Relaxed structures: MnRh2Ga4

One point defect at a time was put into MnRh2Ga4: Ga vacancy; Rh-on-Ga antisite; Ga-on-Rh antisite (site 1 of 2). The perfect cell has 28 atoms. Its lattice was held, and the atoms relaxed.

A neutral Ga vacancy in MnRh2Ga4 (P4/mmm), 28-atom cell, spin-polarized, relaxed in r2SCAN:
27
Lattice="-4.2137 4.2137 0 -4.2137 -4.2137 0 4.2137 0 11.7885" pbc="T T T"
Mn -4.214 -4.078 0.079
Mn -4.214 -0.136 0.079
Ga -4.214 2.107 1.507
Ga -6.321 0 1.578
Ga -2.107 0 1.578
Rh -4.214 0.021 2.929
Rh 0 -0.021 2.929
Ga -4.214 -2.107 4.244
Ga -6.321 0 4.312
Ga -2.107 0 4.312
Ga -4.214 2.107 4.293
Rh -2.091 -2.107 5.879
Mn -4.214 -0.005 5.889
Mn 0 0.005 5.889
Rh -2.123 2.107 5.879
Ga 0 -2.107 7.478
Ga -2.107 0 7.463
Ga 2.107 0 7.463
Ga 0 2.107 7.453
Rh -4.214 -0.014 8.859
Rh 0 0.014 8.859
Ga 0 -2.107 10.233
Ga -2.107 0 10.246
Ga 2.107 0 10.246
Ga 0 2.107 10.284
Rh -2.08 2.107 11.776
Rh 2.08 2.107 11.776

A neutral Ga vacancy in MnRh2Ga4 (P4/mmm), 28-atom cell, spin-polarized, relaxed in PBEsol:
27
Lattice="-4.1613 4.1613 0 -4.1613 -4.1613 0 4.1613 0 11.6595" pbc="T T T"
Mn -4.161 -4.097 0.041
Mn -4.161 -0.064 0.041
Rh -6.231 2.081 0.01
Rh -2.092 2.081 0.01
Ga -6.242 0 1.52
Ga -2.081 0 1.52
Ga -4.161 2.081 1.486
Rh -4.161 0.008 2.891
Rh 0 -0.008 2.891
Ga -4.161 -2.081 4.246
Ga -6.242 0 4.287
Ga -2.081 0 4.287
Ga -4.161 2.081 4.273
Rh -2.072 -2.081 5.81
Mn -4.161 -0.001 5.83
Mn 0 0.001 5.83
Rh -2.089 2.081 5.81
Ga -2.081 0 7.349
Ga 2.081 0 7.349
Ga 0 2.081 7.34
Ga 0 -2.081 7.361
Rh -4.161 -0.005 8.761
Rh 0 0.005 8.761
Ga 0 -2.081 10.199
Ga -2.081 0 10.161
Ga 2.081 0 10.161
Ga 0 2.081 10.178

A neutral Rh-on-Ga antisite in MnRh2Ga4 (P4/mmm), 28-atom cell, spin-polarized, relaxed in r2SCAN:
28
Lattice="-4.2137 4.2137 0 -4.2137 -4.2137 0 4.2137 0 11.7885" pbc="T T T"
Rh -4.214 -2.107 1.446
Ga -6.321 0 1.589
Ga -2.107 0 1.589
Ga -4.214 2.107 1.604
Rh 0 -0.061 2.992
Rh -4.214 0.061 2.992
Ga -4.214 -2.107 4.189
Ga -6.321 0 4.346
Ga -2.107 0 4.346
Ga -4.214 2.107 4.382
Rh -2.133 -2.107 5.896
Mn -4.214 -0.048 5.897
Mn 0 0.048 5.897
Rh -2.08 2.107 5.896
Ga 0 -2.107 7.43
Ga -2.107 0 7.455
Ga 2.107 0 7.455
Ga 0 2.107 7.497
Rh -4.214 0.047 8.836
Rh 0 -0.047 8.836
Ga -2.107 0 10.207
Ga 2.107 0 10.207
Ga 0 2.107 10.178
Ga 0 -2.107 10.33
Mn 0 0.07 11.784
Rh -2.023 2.107 11.777
Rh 2.023 2.107 11.777
Mn 0 4.144 11.784

A neutral Rh-on-Ga antisite in MnRh2Ga4 (P4/mmm), 28-atom cell, spin-polarized, relaxed in PBEsol:
28
Lattice="-4.1613 4.1613 0 -4.1613 -4.1613 0 4.1613 0 11.6595" pbc="T T T"
Rh -4.161 -2.081 1.463
Ga -6.242 0 1.538
Ga -2.081 0 1.538
Ga -4.161 2.081 1.524
Rh 0 -0.086 2.956
Rh -4.161 0.086 2.956
Ga -4.161 -2.081 4.163
Ga -6.242 0 4.326
Ga -2.081 0 4.326
Ga -4.161 2.081 4.383
Rh -2.112 -2.081 5.827
Mn -4.161 -0.044 5.838
Mn 0 0.044 5.838
Rh -2.049 2.081 5.827
Ga 0 -2.081 7.316
Ga -2.081 0 7.345
Ga 2.081 0 7.345
Ga 0 2.081 7.38
Rh -4.161 0.043 8.741
Rh 0 -0.043 8.741
Ga -2.081 0 10.124
Ga 2.081 0 10.124
Ga 0 2.081 10.095
Ga 0 -2.081 10.243
Rh -2.014 2.081 11.641
Rh 2.014 2.081 11.641
Mn 0 0.044 11.655
Mn 0 4.118 11.655

A neutral Ga-on-Rh antisite (site 1 of 2) in MnRh2Ga4 (P4/mmm), 28-atom cell, spin-polarized, relaxed in r2SCAN:
{"group": "I4mm", "cell": {"a": 5.959, "c": 23.577}, "sites": [["Ga", "2a", 0, 0, 0.1253], ["Ga", "8c", 0.2447, 0.2447, 0.6853], ["Ga", "8c", 0.2454, 0.2454, 0.5647], ["Ga", "8c", 0.2457, 0.2457, 0.3169], ["Ga", "8c", 0.2458, 0.2458, 0.9331], ["Mn", "2a", 0, 0, 0.0004], ["Mn", "2a", 0, 0, 0.2493], ["Mn", "2a", 0, 0, 0.4959], ["Mn", "2a", 0, 0, 0.7543], ["Rh", "2a", 0, 0, 0.3775], ["Rh", "2a", 0, 0, 0.6247], ["Rh", "2a", 0, 0, 0.8725], ["Rh", "4b", 0, 0.5, 0.001], ["Rh", "4b", 0, 0.5, 0.249]]}

A neutral Ga-on-Rh antisite (site 1 of 2) in MnRh2Ga4 (P4/mmm), 28-atom cell, spin-polarized, relaxed in PBEsol (doubtful: the cells may be in different spin or electronic states, so their differences needn't come from the stated change):
{"group": "I4/mmm", "cell": {"a": 5.885, "c": 23.319}, "sites": [["Ga", "2a", 0, 0, 0], ["Ga", "16m", 0.2376, 0.2376, 0.4357], ["Ga", "16m", 0.2498, 0.2498, 0.3116], ["Mn", "4e", 0, 0, 0.11], ["Mn", "4e", 0, 0, 0.3698], ["Rh", "2b", 0, 0, 0.5], ["Rh", "4e", 0, 0, 0.2461], ["Rh", "8g", 0, 0.5, 0.1268]]}
